Relaxed structures: Ti3In

In Ti3In, a fraction x of the In atoms was replaced by Hf. Every composition used one cell of 16 atoms with 4 of these sites, and the atoms and the lattice relaxed.

Ti3In (Cmcm), relaxed in r2SCAN (VASP):
{"group": "Cmcm", "cell": {"a": 5.902, "b": 10.224, "c": 4.774}, "sites": [["In", "4c", 0, 0.3333, 0.75], ["Ti", "4c", 0, 0.1655, 0.25], ["Ti", "8g", 0.2484, 0.0827, 0.75]]}

Ti3In (started in Cmcm), relaxed in PBEsol (VASP):
{"group": "P6_3/mmc", "cell": {"a": 5.832, "c": 4.731}, "sites": [["In", "2d", "1/3", "2/3", 0.75], ["Ti", "6h", 0.1648, 0.3295, 0.25]]}

Ti12HfIn3 (Imm2), relaxed in PBEsol (VASP):
{"group": "Imm2", "cell": {"a": 5.882, "b": 9.46, "c": 10.115}, "sites": [["Hf", "2a", 0, 0, 0.3328], ["In", "2b", 0, 0.5, 0.3334], ["In", "4d", 0, 0.2517, 0.6667], ["Ti", "2a", 0, 0, 0.8342], ["Ti", "2b", 0, 0.5, 0.8423], ["Ti", "4c", 0.2427, 0, 0.0828], ["Ti", "4c", 0.2494, 0, 0.5827], ["Ti", "4d", 0, 0.2486, 0.163], ["Ti", "8e", 0.2488, 0.2506, 0.9167]]}

Ti6HfIn (Amm2), relaxed in r2SCAN (VASP):
{"group": "Amm2", "cell": {"a": 4.76, "b": 5.976, "c": 10.35}, "sites": [["Hf", "2a", 0, 0, 0.6667], ["In", "2b", 0.5, 0, 0.3334], ["Ti", "2a", 0, 0, 0.1614], ["Ti", "2b", 0.5, 0, 0.8346], ["Ti", "4d", 0, 0.2424, 0.9191], ["Ti", "4e", 0.5, 0.2485, 0.0829]]}

Ti6HfIn (Amm2), relaxed in PBEsol (VASP):
{"group": "Amm2", "cell": {"a": 4.713, "b": 5.899, "c": 10.213}, "sites": [["Hf", "2a", 0, 0, 0.6666], ["In", "2b", 0.5, 0, 0.3334], ["Ti", "2a", 0, 0, 0.1608], ["Ti", "2b", 0.5, 0, 0.8349], ["Ti", "4d", 0, 0.2412, 0.9195], ["Ti", "4e", 0.5, 0.2476, 0.0826]]}

Ti12Hf3In (Imm2), relaxed in PBEsol (VASP):
{"group": "Imm2", "cell": {"a": 5.912, "b": 9.405, "c": 10.26}, "sites": [["Hf", "2a", 0, 0, 0.6708], ["Hf", "4d", 0, 0.259, 0.3313], ["In", "2b", 0, 0.5, 0.6661], ["Ti", "2a", 0, 0, 0.1713], ["Ti", "2b", 0, 0.5, 0.151], ["Ti", "4c", 0.2389, 0, 0.9218], ["Ti", "4c", 0.2476, 0, 0.4164], ["Ti", "4d", 0, 0.2507, 0.8393], ["Ti", "8e", 0.2438, 0.2506, 0.0808]]}

Ti3Hf (Cmcm), relaxed in r2SCAN (VASP):
{"group": "Cmcm", "cell": {"a": 6.029, "b": 10.431, "c": 4.722}, "sites": [["Hf", "4c", 0, 0.3334, 0.75], ["Ti", "4c", 0, 0.1613, 0.25], ["Ti", "8g", 0.2423, 0.0809, 0.75]]}

Ti3Hf (Cmcm), relaxed in PBEsol (VASP):
{"group": "Cmcm", "cell": {"a": 5.946, "b": 10.298, "c": 4.673}, "sites": [["Hf", "4c", 0, 0.3335, 0.75], ["Ti", "4c", 0, 0.1614, 0.25], ["Ti", "8g", 0.242, 0.0808, 0.75]]}
